Relaxed structures from a DFT study of interstitial Zn in Cu2O (Pn-3m)

They can include metastable forms and reference structures, such as a clean host or a free molecule. Learned potentials proposed many of the starting structures, and made any amorphous part.

A periodic cell (Cu80O40Zn, charge +1, atomic moments summing to 0.9 μB), relaxed in r2SCAN:
121
Lattice="4.2466 8.4931 8.4931 8.4931 -4.2466 8.4931 4.2466 8.4931 -8.4931" pbc="T T T"
Cu 6.129 8.73 -6.094
Cu 6.352 6.391 -4.302
Cu 4.253 8.49 -4.211
Cu 6.39 10.66 -4.2
O 5.328 5.316 -3.211
O 5.335 9.56 -3.163
Cu 2.159 4.173 -2.094
Cu 6.345 4.228 -2.133
Cu 4.293 6.327 -2.075
Cu 8.5 6.312 -2.147
Cu 6.384 8.472 -2.111
Cu 8.537 10.563 -2.145
Cu 6.466 12.758 -2.088
O 7.427 7.359 -1.085
O 7.522 11.656 -1.068
O 3.115 3.098 -0.948
Cu 8.46 8.485 -0.067
Cu 4.194 4.22 0.034
Cu 8.427 4.232 -0.001
Cu 6.335 6.354 0.002
Cu 10.56 6.376 -0.004
Cu 6.414 10.646 -0.001
Cu 8.549 12.785 -0.038
Cu 4.283 8.519 0.065
Cu 12.464 4.476 0.216
Cu 1.874 2.421 0.265
O 9.468 9.646 0.937
O 9.624 13.909 0.948
O 5.209 0.984 1.014
O 9.509 5.289 1.048
O 5.221 5.347 1.066
O 5.315 9.645 1.082
O 0.74 1.359 1.367
Cu 8.545 14.933 2.049
Cu 4.179 2.091 2.086
Cu 8.463 2.104 2.054
Cu 6.279 4.242 2.08
Cu 10.575 4.235 2.127
Cu 4.2 6.432 2.143
Cu 8.44 6.364 2.081
Cu 6.354 8.524 2.105
Cu 8.441 10.673 2.071
Cu 6.39 12.772 2.131
Cu 10.581 12.829 2.088
Cu 10.463 8.709 2.159
Cu 12.469 6.736 2.37
O 3.093 -0.999 3.092
O 7.311 3.107 3.085
O 3.172 3.207 3.171
O 11.714 3.203 3.156
O 7.409 7.44 3.153
O 7.406 11.683 3.21
O 11.568 11.753 3.205
O 11.432 7.801 3.426
Cu 8.514 4.055 4.092
Cu 4.212 -0.039 4.199
Cu 6.311 2.049 4.202
Cu 10.7 2.068 4.201
Cu 4.249 4.251 4.242
Cu 6.367 6.328 4.19
Cu 10.633 6.35 4.236
Cu 8.481 8.518 4.202
Cu 8.49 12.745 4.247
Cu 12.71 12.753 4.24
Cu 8.518 -0.012 4.255
Cu 4.273 8.539 4.296
Cu 6.382 10.603 4.296
Cu 10.519 10.684 4.283
Cu 12.71 8.685 4.4
O 9.795 4.939 5.063
O 5.307 0.961 5.289
O 9.658 0.996 5.283
O 5.333 5.29 5.31
O 9.512 9.55 5.338
O 13.831 13.755 5.296
O 5.393 9.501 5.395
O 13.915 9.636 5.401
Cu 8.761 6.025 6.102
Cu 6.597 8.251 6.074
Cu 8.581 2.04 6.343
Cu 10.765 4.04 6.334
Cu 6.425 4.179 6.3
Cu 8.55 -2.171 6.441
Cu 6.398 -0.07 6.354
Cu 4.329 6.407 6.395
Cu 12.793 6.4 6.385
Cu 10.653 8.517 6.363
Cu 8.434 10.558 6.446
Cu 12.766 10.642 6.432
Cu 14.923 12.735 6.374
O 7.747 7.143 7.115
O 7.521 3.14 7.362
O 11.724 7.458 7.435
O 7.454 -1.089 7.465
O 11.611 11.647 7.451
O 16.036 11.754 7.47
O 11.768 3.112 7.555
Cu 6.618 6.099 8.233
Cu 8.791 8.259 8.261
Cu 6.393 2.134 8.41
Cu 8.564 4.207 8.447
Cu 8.426 0.053 8.54
Cu 10.679 6.368 8.49
Zn 6.391 8.518 8.481
Cu 12.803 8.514 8.489
Cu 10.534 10.578 8.495
Cu 14.952 10.66 8.484
Cu 10.604 2.119 8.58
O 9.537 5.35 9.52
O 13.867 9.596 9.527
O 9.47 1.118 9.628
Cu 8.434 6.426 10.543
Cu 8.406 2.218 10.641
Cu 10.59 4.33 10.634
Cu 12.733 6.442 10.639
Cu 10.559 8.497 10.611
Cu 10.565 0.074 10.686
O 11.675 3.291 11.696
O 11.642 7.476 11.697
Cu 10.612 6.369 12.742
Cu 10.67 2.203 12.78

A periodic cell (Cu36O18Zn, charge +2), relaxed in r2SCAN:
55
Lattice="0 -4.2466 -8.4931 -8.4931 0 4.2466 -4.2466 8.4931 0" pbc="T T T"
Cu -0.046 -4.221 -8.464
O -3.21 1.124 -7.47
Cu -2.148 0.044 -6.395
Cu -4.274 2.137 -6.356
Cu -6.347 4.271 -6.344
Zn -4.344 -3.047 -5.517
O -9.517 3.13 -5.389
O -5.252 -1.217 -5.336
O -1.114 -1.034 -5.304
O -5.351 3.156 -5.272
Cu -2.156 -2.136 -4.263
Cu -8.532 -0.097 -4.284
Cu -4.29 -0.039 -4.26
Cu -10.618 2.132 -4.304
Cu -2.154 2.088 -4.252
Cu -4.256 4.238 -4.252
Cu -6.445 -2.143 -4.241
Cu -6.422 2.07 -4.234
Cu -8.512 3.785 -3.886
O -7.482 0.967 -3.204
O -3.246 1.046 -3.201
O -7.537 5.308 -3.243
O -7.455 -3.203 -3.128
Cu -4.285 2.142 -2.161
Cu -6.418 4.28 -2.201
Cu -4.25 6.423 -2.17
Cu -8.536 -2.127 -2.093
Cu -6.38 -0.024 -2.119
Cu -2.166 0.016 -2.133
Cu -8.517 2.016 -2.093
Cu -10.606 4.209 -2.108
Cu -8.517 6.373 -2.1
O -5.33 3.257 -1.138
O -5.315 7.473 -1.089
O -5.292 -1.031 -1.037
O -9.547 3.133 -1.048
Cu -4.259 4.574 -0.332
Cu -8.498 0.023 -0.01
Cu -4.253 0.04 0.036
Cu -6.33 2.184 -0.004
Cu -8.484 4.218 -0.001
Cu -10.602 6.385 0.004
Cu -6.348 6.358 -0.043
Cu -2.171 2.097 0.088
O -7.397 1.085 1.042
O -7.349 5.242 1.031
O -11.687 5.325 1.039
O -3.301 1.115 1.222
Cu -4.202 3.002 1.338
Cu -6.401 -0.056 2.086
Cu -8.523 2.091 2.114
Cu -6.364 4.115 2.111
Cu -10.644 4.234 2.106
Cu -8.464 6.268 2.069
O -9.64 3.106 3.173

A periodic cell (Cu36O18Zn, charge +2), relaxed in r2SCAN:
55
Lattice="0 -4.2466 -8.4931 -8.4931 0 4.2466 -4.2466 8.4931 0" pbc="T T T"
Cu -4.103 3.916 -8.23
O -3.152 1.002 -7.425
Cu -4.247 -2.121 -6.364
Cu -2.066 -0.059 -6.396
Cu -6.342 4.23 -6.357
Cu -4.219 2.039 -6.333
O -0.981 -1.128 -5.376
O -5.367 -1.114 -5.299
O -5.313 3.109 -5.304
O -9.685 3.285 -5.31
Cu -8.568 -0.004 -4.352
Cu -2.067 -2.147 -4.294
Cu -2.245 2.033 -4.285
Cu -6.414 2.071 -4.264
Cu -4.273 4.229 -4.276
Cu -8.504 4.261 -4.279
Cu -4.288 -0.067 -4.223
Cu -10.621 2.113 -4.238
Cu -6.235 -2.246 -4.117
O -7.475 0.973 -3.24
O -7.423 5.331 -3.231
O -3.219 0.975 -3.14
O -11.508 5.125 -3.034
Cu -4.204 -2.059 -2.166
Cu -6.364 -0.026 -2.161
Cu -4.277 6.416 -2.167
Cu -8.409 -2.231 -2.143
Cu -8.452 2.021 -2.092
Cu -4.265 2.104 -2.119
Cu -6.405 4.266 -2.13
Cu -2.07 0.03 -2.033
Cu -10.458 4.105 -1.932
O -5.236 -0.988 -1.068
O -5.328 3.197 -1.084
O -5.271 7.415 -0.984
O -9.385 3.049 -0.858
Cu -8.456 4.725 -0.309
Cu -2.224 2.199 -0.111
Cu -10.566 6.414 -0.059
Cu -8.471 -0.028 -0.036
Cu -4.187 0.077 0.012
Cu -6.344 2.109 -0.002
Cu -4.22 4.204 -0.011
Cu -6.352 6.392 0.095
O -11.731 5.403 0.951
O -3.117 1.115 1.092
O -7.568 1.18 1.051
Zn -8.633 2.848 1.173
O -7.461 5.389 1.169
Cu -10.726 4.322 2.037
Cu -6.546 0.168 2.221
Cu -6.455 4.214 2.173
Cu -8.574 6.485 2.152
O -9.598 3.199 2.978
Cu -8.4 1.673 3.348

A periodic cell (Cu36O18Zn, charge +2), relaxed in r2SCAN:
55
Lattice="0 -4.2466 -8.4931 -8.4931 0 4.2466 -4.2466 8.4931 0" pbc="T T T"
O -3.134 1.023 -7.451
Cu -4.177 2.165 -6.451
Cu -4.247 -2.089 -6.399
Cu -2.113 -0.039 -6.355
Cu -6.393 4.296 -6.449
Cu -6.335 0.025 -6.348
O -5.198 3.322 -5.451
O -5.198 -0.965 -5.294
O -9.605 3.295 -5.333
O -0.951 -1.002 -5.247
Cu -6.249 2.279 -4.371
Cu -6.353 -2.028 -4.33
Cu -8.423 0.06 -4.293
Cu -10.621 2.153 -4.278
Cu -4.169 4.275 -4.269
Cu -8.515 4.393 -4.315
Cu -2.124 -2.023 -4.221
Cu -4.108 0.086 -4.243
O -7.502 -3.081 -3.354
O -7.381 1.265 -3.348
O -2.998 1.128 -3.194
O -7.449 5.399 -3.177
Cu -8.475 2.522 -2.492
Cu -10.69 4.377 -2.266
Cu -8.503 -2.069 -2.187
Cu -6.421 0.139 -2.228
Cu -4.149 2.145 -2.162
Cu -6.362 4.3 -2.153
Cu -4.345 -2.07 -2.135
Cu -2.065 -0.057 -2.115
Cu -4.251 6.018 -1.809
O -9.578 3.356 -1.219
O -5.504 -1.032 -1.132
O -5.292 3.179 -1.131
O -5.368 7.294 -0.999
Zn -8.503 0.849 -0.873
Cu -4.386 -0.009 -0.068
Cu -0.064 -0.005 -0.065
Cu -10.547 2.227 -0.104
Cu -6.33 2.126 -0.037
Cu -2.147 2.081 0.016
Cu -4.222 4.171 0.015
Cu -8.547 4.33 -0.041
Cu -10.687 6.37 0.041
Cu -6.488 6.304 0.056
Cu -8.492 -0.82 0.838
O -7.532 1.055 0.917
O -3.297 1.028 0.997
O -11.617 5.219 1.163
O -7.521 5.265 1.157
Cu -6.412 0.05 2.023
Cu -8.485 2.088 2.127
Cu -8.564 6.409 2.148
Cu -10.524 4.179 2.204
O -9.482 3.116 3.278

A periodic cell (Cu36O18Zn), relaxed in r2SCAN:
55
Lattice="0 -4.2466 -8.4931 -8.4931 0 4.2466 -4.2466 8.4931 0" pbc="T T T"
O -3.184 1.113 -7.346
Cu -6.409 4.399 -6.49
Cu -4.238 -2.071 -6.394
Cu -4.26 2.241 -6.38
Cu -2.779 0.094 -5.687
O -9.502 3.074 -5.388
O -5.357 3.356 -5.414
O -5.343 -1.08 -5.294
O -1.218 -1.038 -5.142
Cu -7.934 0.087 -4.77
Cu -6.274 2.232 -4.297
Cu -8.557 4.194 -4.284
Cu -4.301 4.331 -4.273
Cu -8.406 -4.151 -4.155
Cu -6.385 -2.114 -4.184
Cu -2.145 2.104 -4.197
Cu -10.618 2.169 -4.219
Cu -2.299 -2.119 -4.148
Cu -4.447 -0.068 -3.993
O -7.245 1.101 -3.25
Zn -9.611 -0.059 -3.109
O -3.214 1.035 -3.116
O -7.597 5.257 -3.143
O -7.42 -3.093 -3.019
Cu -8.403 2.127 -2.197
Cu -6.273 0.06 -2.08
Cu -2.063 0.073 -2.055
Cu -4.216 2.2 -2.119
Cu -10.606 4.234 -2.064
Cu -6.426 4.261 -2.141
Cu -8.597 6.342 -2.051
Cu -4.191 6.415 -2.055
Cu -8.577 -2.124 -1.928
O -9.549 3.082 -1.087
O -5.259 3.309 -1.097
O -5.329 -1.054 -0.953
O -5.192 7.548 -1.018
Cu -1.993 2.174 -0.202
Cu -6.268 2.15 -0.08
Cu -8.479 4.215 -0.092
Cu -4.217 0.064 -0.002
Cu -4.265 4.376 0.026
Cu -6.296 6.448 -0.044
Cu -8.493 -0.045 0.058
Cu -10.662 6.351 0.052
O -7.267 0.999 0.949
O -3.156 1.252 0.92
O -7.346 5.284 0.911
O -11.725 5.286 1.114
Cu -8.351 2.081 1.954
Cu -10.531 4.194 1.98
Cu -6.228 4.234 1.956
Cu -8.403 6.322 2.014
Cu -6.263 -0.061 2.055
O -9.346 3.214 2.976

A periodic cell (Cu36O18Zn), relaxed in r2SCAN:
55
Lattice="0 -4.2466 -8.4931 -8.4931 0 4.2466 -4.2466 8.4931 0" pbc="T T T"
O -3.177 1.015 -7.423
Cu -2.075 -0.027 -6.387
Cu -4.252 2.096 -6.41
Cu -6.461 0.062 -6.306
Cu -6.436 4.263 -6.258
Cu -4.374 -2.045 -6.185
O -0.971 -1.11 -5.389
O -9.614 3.204 -5.277
O -5.298 3.153 -5.343
O -5.462 -0.978 -5.178
Cu -2.03 -2.329 -4.421
Cu -4.225 4.195 -4.27
Cu -6.45 -2.159 -4.184
Cu -8.492 -0.008 -4.239
Cu -4.296 0.087 -4.235
Cu -10.629 2.089 -4.238
Cu -6.339 2.108 -4.245
Cu -8.528 4.241 -4.207
O -3.167 1.157 -3.255
O -7.443 -3.359 -3.215
Cu -1.774 -0.304 -3.152
O -7.386 1.024 -3.195
O -7.422 5.324 -3.216
Cu -4.279 6.364 -2.274
Cu -8.44 -2.234 -2.163
Cu -4.266 2.204 -2.18
Cu -4.187 -2.089 -2.1
Cu -6.37 -0.063 -2.109
Cu -8.413 2.114 -2.141
Cu -10.55 4.182 -2.146
Cu -6.397 4.251 -2.132
O -5.354 7.418 -1.222
Zn -2.733 0.35 -1.093
O -9.432 3.201 -1.074
O -5.345 3.196 -1.056
O -5.292 -1.068 -1.01
Cu -8.258 -0.022 -0.196
Cu -10.556 2.174 -0.051
Cu -6.332 6.335 -0.066
Cu -4.238 8.348 -0.083
Cu -6.38 2.157 0.049
Cu -4.274 4.235 0.013
Cu -8.437 4.287 0.017
Cu -10.61 6.316 -0.023
Cu -2.195 2.294 0.29
Cu -4.592 0.013 0.392
O -11.645 5.239 1.044
O -7.473 1.096 1.075
O -7.435 5.396 1.08
O -3.306 1.135 1.3
Cu -8.553 2.148 2.141
Cu -8.533 6.419 2.144
Cu -6.452 0.025 2.178
Cu -10.603 4.235 2.172
O -9.606 3.158 3.276

A periodic cell (Cu80O40Zn, charge +1, atomic moments summing to 0.9 μB), relaxed in r2SCAN:
121
Lattice="4.2466 8.4931 8.4931 8.4931 -4.2466 8.4931 4.2466 8.4931 -8.4931" pbc="T T T"
O 7.267 7.419 -5.241
Cu 6.364 10.574 -4.311
Cu 6.242 6.328 -4.188
O 5.298 9.538 -3.23
O 5.254 5.226 -3.106
Cu 6.384 4.194 -2.086
Cu 4.202 6.339 -2.095
Cu 8.415 6.355 -2.059
Cu 6.334 8.499 -2.122
Cu 8.432 10.62 -2.056
O 3.188 3.167 -1.08
O 7.389 7.47 -1.023
O 7.367 11.718 -1.039
Cu 2.128 2.118 -0.009
Cu 4.274 4.189 -0.006
Cu 8.522 4.253 0.005
Cu 6.372 6.342 0.011
Cu 10.615 6.38 0.012
Cu 4.252 8.449 -0.016
Cu 8.463 8.52 0.035
Cu 6.338 10.608 0.007
Cu 10.615 10.64 0.027
Cu 8.468 12.762 0
O 5.436 0.991 1.026
O 1.035 1.083 1.043
O 5.339 9.47 1.048
O 9.545 13.825 1.045
O 5.358 5.223 1.056
O 9.538 5.346 1.078
O 9.538 9.585 1.075
Cu 4.299 2.114 1.978
Cu 8.617 2.408 2.02
Cu 6.57 12.871 2.003
Cu 2 -0.018 2.148
Cu 2.135 4.21 2.082
Cu 10.582 4.258 2.132
Cu 4.276 6.301 2.077
Cu 12.697 6.372 2.102
Cu 6.385 8.431 2.143
Cu 10.582 8.502 2.126
Cu 8.477 10.634 2.143
Cu 10.602 12.757 2.099
Cu 8.46 14.863 2.109
Cu 6.386 4.181 2.166
Cu 8.478 6.373 2.172
Zn 5.769 -0.112 2.608
O 3.194 3.093 3.087
O 11.664 11.682 3.139
O 11.629 3.164 3.177
O 11.623 7.408 3.17
O 7.385 11.693 3.172
O 7.406 3.101 3.251
O 7.409 7.396 3.261
Cu 10.567 2.106 4.242
Cu 4.231 4.139 4.184
Cu 12.7 4.227 4.231
Cu 4.242 8.441 4.205
Cu 12.729 8.482 4.162
Cu 6.336 10.606 4.228
Cu 10.611 10.626 4.211
Cu 6.33 2.019 4.297
Cu 8.444 4.206 4.292
Cu 6.353 6.287 4.273
Cu 10.575 6.359 4.253
Cu 8.483 8.493 4.268
Cu 8.446 12.701 4.282
Cu 12.676 12.713 4.264
Cu 4.075 -0.031 4.389
Cu 8.433 -0.154 4.485
O 13.823 9.536 5.191
O 9.524 1.063 5.343
O 5.283 5.175 5.275
O 9.504 5.309 5.314
O 5.276 9.522 5.277
O 9.572 9.563 5.289
O 5.226 1.023 5.407
O 13.692 13.764 5.37
Cu 4.279 6.329 6.289
Cu 12.726 6.345 6.322
Cu 6.353 8.487 6.347
Cu 10.615 8.463 6.329
Cu 14.85 8.499 6.311
Cu 8.495 10.607 6.346
Cu 12.807 10.602 6.298
Cu 14.853 12.729 6.343
Cu 8.478 -2.155 6.357
Cu 6.338 -0.018 6.438
Cu 10.613 0.01 6.388
Cu 8.492 2.135 6.419
Cu 6.365 4.198 6.39
Cu 10.574 4.257 6.368
Cu 8.465 6.379 6.386
O 16.006 11.697 7.328
O 7.449 -1.082 7.439
O 11.64 3.195 7.417
O 11.676 7.399 7.39
O 7.421 7.465 7.438
O 11.772 11.648 7.409
O 7.454 3.21 7.488
Cu 12.876 8.639 8.095
Cu 4.269 8.52 8.431
Cu 8.545 8.517 8.441
Cu 14.918 10.644 8.37
Cu 8.498 -0.009 8.498
Cu 10.602 2.125 8.486
Cu 8.495 4.307 8.538
Cu 6.366 6.392 8.488
Cu 10.615 6.377 8.495
Cu 10.743 10.549 8.467
O 13.823 9.624 9.461
O 9.562 1.053 9.552
O 9.524 5.394 9.615
Cu 12.589 8.477 10.483
Cu 8.493 2.125 10.59
Cu 10.605 4.254 10.583
Cu 12.686 6.041 10.742
Cu 8.403 6.391 10.697
O 11.701 3.158 11.581
O 11.693 7.317 11.728
Cu 10.638 2.093 12.625
Cu 10.549 6.288 12.795

A periodic cell (Cu36O18Zn, charge +1, atomic moments summing to 0.9 μB), relaxed in r2SCAN:
55
Lattice="0 -4.2466 -8.4931 -8.4931 0 4.2466 -4.2466 8.4931 0" pbc="T T T"
Cu -4.234 4.219 -8.445
O -3.206 1.049 -7.331
Cu -4.246 -2.128 -6.385
Cu -2.046 -0.063 -6.432
Cu -4.255 2.132 -6.279
Cu -6.354 4.234 -6.339
O -0.863 -1.051 -5.395
O -5.278 -1.008 -5.359
O -9.596 3.109 -5.278
O -5.304 3.214 -5.229
Cu -1.985 -2.195 -4.439
Cu -6.274 -2.147 -4.304
Cu -8.582 -0.018 -4.289
Cu -8.489 4.213 -4.32
Cu -4.335 0.08 -4.214
Cu -10.658 2.08 -4.19
Cu -6.418 2.135 -4.235
Cu -4.259 4.304 -4.17
Cu -2.41 2.253 -4.134
Zn -1.155 0.188 -3.737
O -7.378 5.327 -3.377
O -7.287 -3.253 -3.237
O -7.451 0.992 -3.233
O -3.454 1.157 -2.992
Cu -6.227 -0.129 -2.389
Cu -4.185 -2.168 -2.254
Cu -8.287 -2.143 -2.168
Cu -6.447 4.334 -2.152
Cu -8.515 1.966 -2.069
Cu -10.55 4.144 -2.137
Cu -4.335 6.496 -2.096
Cu -4.485 2.277 -1.993
Cu -2.448 0.101 -1.771
O -5.229 -1.14 -1.157
O -9.624 3.018 -1.015
O -5.419 7.483 -0.961
O -5.506 3.355 -0.93
Cu -7.525 -0.143 -0.427
Cu -4.296 -0.074 0.038
Cu -2.21 2.117 0.039
Cu -8.598 4.164 -0.001
Cu -10.506 6.265 -0.043
Cu -6.448 6.351 0.048
Cu -6.479 2.21 0.123
Cu -4.336 4.312 0.108
O -7.532 5.249 1.038
O -7.459 1.03 1.141
O -3.219 0.992 1.09
O -11.716 5.444 1.097
Cu -8.609 2.096 2.131
Cu -6.427 4.235 2.101
Cu -8.561 6.3 2.131
Cu -6.375 -0.022 2.178
Cu -10.727 4.305 2.153
O -9.689 3.172 3.171

A periodic cell (Cu36O18Zn, charge +2), relaxed in HSE06:
55
Lattice="0 -4.2466 -8.4931 -8.4931 0 4.2466 -4.2466 8.4931 0" pbc="T T T"
Cu -4.38 4.186 -8.389
O -3.293 1.034 -7.34
Cu -4.157 -1.911 -6.426
Cu -6.206 4.35 -6.359
Cu -6.393 -0.078 -6.307
Cu -2.186 -0.024 -6.328
Cu -4.304 2.126 -6.264
O -1.111 -1.105 -5.313
O -9.66 3.144 -5.25
O -5.349 -1.142 -5.243
O -5.295 3.246 -5.206
Cu -8.539 -0.068 -4.273
Cu -2.121 2.113 -4.26
Cu -6.412 -2.225 -4.221
Cu -2.16 -2.155 -4.223
Cu -4.292 -0.031 -4.226
Cu -6.405 2.142 -4.232
Cu -10.676 2.028 -4.148
Cu -4.235 4.317 -4.144
Cu -8.573 4.125 -3.997
O -7.48 -3.274 -3.161
O -7.492 1.031 -3.24
O -3.212 1.07 -3.225
O -7.423 5.273 -3.118
Cu -6.442 -0.031 -2.176
Cu -8.52 -2.152 -2.121
Cu -2.187 -0.001 -2.146
Cu -8.508 2.073 -2.128
Cu -4.252 2.126 -2.147
Cu -10.627 4.204 -2.079
Cu -6.367 4.208 -2.062
Cu -8.525 6.332 -2.105
Cu -4.356 6.372 -2.031
O -5.371 -1.074 -1.113
O -9.528 3.153 -1.058
O -5.305 3.128 -1.027
O -5.441 7.43 -1.001
Cu -4.176 0.118 -0.34
Cu -2.139 2.111 -0.064
Cu -8.525 -0.039 -0.025
Cu -6.325 2.027 0.038
Cu -8.485 4.193 0.029
Cu -10.637 6.419 0.039
Cu -4.306 4.215 0.057
Cu -6.465 6.337 0.082
O -3.188 1.054 1.037
O -7.402 0.94 1.082
O -7.462 5.224 1.143
O -11.692 5.42 1.167
Cu -4.398 -0.061 2.028
Cu -8.501 2.094 2.029
Cu -10.652 4.251 2.136
Cu -8.645 6.048 2.294
Zn -6.962 -0.152 2.538
O -9.564 3.134 3.108

A periodic cell (Cu36O18Zn, charge +1, net moment 1 μB), relaxed in HSE06:
55
Lattice="0 -4.2466 -8.4931 -8.4931 0 4.2466 -4.2466 8.4931 0" pbc="T T T"
Cu -0.249 -4.013 -8.31
O -3.149 1.138 -7.558
Cu -4.204 2.178 -6.451
Cu -6.361 4.251 -6.376
Cu -4.288 -2.17 -6.29
Cu -2.235 0.129 -6.334
O -9.286 2.934 -5.578
O -5.263 3.198 -5.333
O -5.344 -1.119 -5.19
O -1.309 -0.827 -5.075
Cu -10.418 1.865 -4.493
Cu -8.19 4.007 -4.443
Cu -6.305 2.102 -4.271
Cu -8.493 0.01 -4.244
Cu -4.269 -0.007 -4.2
Cu -2.168 2.138 -4.246
Zn -10.573 4.275 -4.245
Cu -4.261 4.259 -4.189
Cu -2.256 -2.082 -4.132
Cu -6.575 -1.832 -4.004
O -7.454 1.123 -3.199
O -3.191 1.061 -3.169
O -7.502 5.197 -3.195
O -7.692 -2.92 -2.916
Cu -8.57 2.174 -2.166
Cu -8.547 6.312 -2.151
Cu -2.1 0.041 -2.104
Cu -6.402 0.077 -2.095
Cu -4.239 2.123 -2.122
Cu -6.371 4.21 -2.142
Cu -4.173 6.431 -2.109
Cu -8.752 -1.873 -1.874
Cu -10.856 4.435 -1.849
O -5.328 -1.058 -1.105
O -9.675 3.217 -1.11
O -5.29 3.183 -1.075
O -5.206 7.549 -1.058
Cu -4.22 -0.007 -0.06
Cu -8.449 4.152 -0.119
Cu -4.215 4.261 -0.05
Cu -6.219 6.343 -0.123
Cu -6.319 2.113 0.003
Cu -2.175 2.148 0.028
Cu -10.606 6.372 -0.005
Cu -8.532 0.108 0.112
O -7.179 5.093 0.815
O -7.31 1.039 1.112
O -3.225 1.056 1.087
O -11.639 5.309 1.093
Cu -6.132 -0.187 1.844
Cu -8.23 6.134 1.865
Cu -6.254 4.136 2.076
Cu -10.57 4.18 2.095
Cu -8.412 2.084 2.168
O -9.524 3.135 3.204

A periodic cell (Cu36O18Zn), relaxed in HSE06:
55
Lattice="0 -4.2466 -8.4931 -8.4931 0 4.2466 -4.2466 8.4931 0" pbc="T T T"
Cu -0.219 -4.004 -8.291
O -3.153 1.161 -7.592
Cu -4.199 2.199 -6.478
Cu -6.353 4.242 -6.385
Cu -4.316 -2.197 -6.257
Cu -2.266 0.17 -6.34
O -5.267 3.177 -5.332
O -5.357 -1.106 -5.173
O -1.382 -0.754 -5.025
Cu -10.407 1.899 -4.529
Cu -8.123 3.941 -4.485
Cu -6.301 2.078 -4.263
Cu -8.524 0.033 -4.223
Cu -4.282 -0.002 -4.188
Cu -2.19 2.143 -4.231
Cu -4.269 4.244 -4.191
Zn -10.478 4.385 -4.25
Cu -2.276 -2.068 -4.107
Cu -6.652 -1.74 -3.956
O -3.193 1.049 -3.15
O -7.462 1.132 -3.174
O -7.488 5.169 -3.199
O -7.779 -2.844 -2.841
Cu -8.604 2.192 -2.177
Cu -8.558 6.285 -2.171
Cu -2.088 0.038 -2.088
Cu -6.406 0.085 -2.071
Cu -4.239 2.109 -2.107
Cu -6.354 4.196 -2.146
Cu -4.146 6.432 -2.121
Cu -8.83 -1.809 -1.816
Cu -10.913 4.455 -1.835
O -5.311 -1.062 -1.115
O -9.713 3.215 -1.105
O -5.287 3.167 -1.064
O -5.168 7.557 -1.068
Cu -6.18 6.331 -0.166
Cu -4.213 -0.014 -0.054
Cu -8.45 4.124 -0.147
Cu -4.201 4.256 -0.062
Cu -6.315 2.095 0.016
Cu -2.176 2.146 0.044
Cu -10.591 6.359 -0.018
Cu -8.553 0.14 0.13
O -7.116 5.033 0.733
O -7.307 1.031 1.125
O -3.235 1.058 1.1
O -11.634 5.293 1.078
Cu -6.12 -0.243 1.82
Cu -8.173 6.063 1.785
Cu -6.231 4.12 2.054
Cu -10.564 4.176 2.094
Cu -8.398 2.071 2.204
O -9.212 7.093 2.826
O -9.528 3.133 3.216

A periodic cell (Cu36O18Zn, charge +2), relaxed in DD-RSH-CAM:
55
Lattice="0 -4.2466 -8.4931 -8.4931 0 4.2466 -4.2466 8.4931 0" pbc="T T T"
Cu -4.349 4.196 -8.419
O -3.273 0.992 -7.339
Cu -4.162 -1.913 -6.414
Cu -6.198 4.329 -6.369
Cu -6.403 -0.054 -6.323
Cu -2.165 -0.055 -6.324
Cu -4.28 2.094 -6.275
O -5.343 -1.095 -5.254
O -1.096 -1.142 -5.313
O -9.673 3.154 -5.254
O -5.269 3.228 -5.232
Cu -6.398 -2.186 -4.244
Cu -2.151 -2.174 -4.216
Cu -8.534 -0.031 -4.25
Cu -4.288 -0.011 -4.209
Cu -2.144 2.109 -4.24
Cu -6.391 2.157 -4.239
Cu -4.22 4.303 -4.166
Cu -10.654 2.014 -4.124
Cu -8.579 4.135 -3.986
O -7.46 -3.26 -3.206
O -7.489 1.075 -3.23
O -3.203 1.06 -3.182
O -7.416 5.272 -3.102
Cu -6.445 -0.008 -2.183
Cu -8.502 -2.163 -2.142
Cu -2.158 -0.01 -2.127
Cu -8.526 2.087 -2.115
Cu -4.26 2.119 -2.13
Cu -10.648 4.198 -2.101
Cu -6.37 4.198 -2.051
Cu -8.525 6.335 -2.108
Cu -4.342 6.355 -2.046
O -5.382 -1.072 -1.132
O -9.571 3.149 -1.054
O -5.319 3.112 -1.016
O -5.397 7.417 -1
Cu -4.182 0.092 -0.325
Cu -8.543 -0.045 -0.025
Cu -6.371 2.034 0.044
Cu -2.143 2.132 -0.019
Cu -8.51 4.19 0.015
Cu -10.64 6.421 0.02
Cu -4.302 4.197 0.052
Cu -6.447 6.329 0.069
O -3.196 1.038 1.048
O -7.462 0.969 1.097
O -7.475 5.226 1.112
O -11.687 5.416 1.145
Cu -4.377 -0.062 2.051
Cu -8.543 2.126 2.065
Cu -10.668 4.261 2.151
Cu -8.65 6.043 2.283
Zn -6.944 -0.187 2.465
O -9.584 3.176 3.155
